Computed properties of Mo2AlN3 (R32)

Mo2AlN3 was modelled from Mo2CrN3 (R-3; itself made from MoN by substitution) by rearranging the Cr and Mo atoms into a pattern of space group R32, then replacing Cr by Al.

We optimised the atoms and lattice with plane-wave PBEsol in VASP, keeping the symmetry. For comparison we relaxed it with the machine-learned potential PET-OMat-S.

Computing times, on virtual CPUs of a shared server
Method | k-points | One run
PBEsol (VASP) | 9×9×9 | 2.4 min on 4 CPUs
MS2 (VASP) | 9×9×9 | 3 min on 8 CPUs
PET-OMat-S | n/a | under 1 s on 1 CPU
One run is the wall time to compute the 12-atom cell from scratch, at fixed geometry with those k-points, plus any analysis of its bands, orbitals and charges, which differs between methods.

The density of states is a broadened average over interpolated bands, and can be 20% or more from the value at the Fermi level itself.

The crystal is trigonal (R32). Its primitive cell in fractional coordinates:
a, b, c = 4.907, 4.907, 6.131 Å; α, β, γ = 90°, 113.59°, 120°
N 0.2069 0.944 0.7626
N 0.5177 0.4064 0.2626
N 0.8285 0.2548 0.7626
N 0.1693 0.7548 0.2626
N 0.5177 0.5655 0.7626
N 0.8661 0.1032 0.2626
Al 0.6822 0.337 0.0093
Al 0.3532 0.1725 0.5159
Mo 0.3501 0.6709 0.0111
Mo 0.0175 0.0047 0.0123
Mo 0.6853 0.8386 0.514
Mo 0.0179 0.5048 0.5128

Property | Method and value
Formation energy (eV/atom) | PBEsol gives −0.672, PET-OMat-S gives −0.505
Volume per atom (Å³) | PBEsol gives 9.45, PET-OMat-S gives 9.76
Bulk modulus (GPa) | PET-OMat-S gives 297
Density of states within 0.4 eV of E_F (states/eV per atom) | PBEsol gives 0.23

It has no band gap in PBEsol, and the states at the Fermi level are mainly Mo d.

At 0 K, PET-OMat-S finds no imaginary vibration in a supercell of 48 atoms.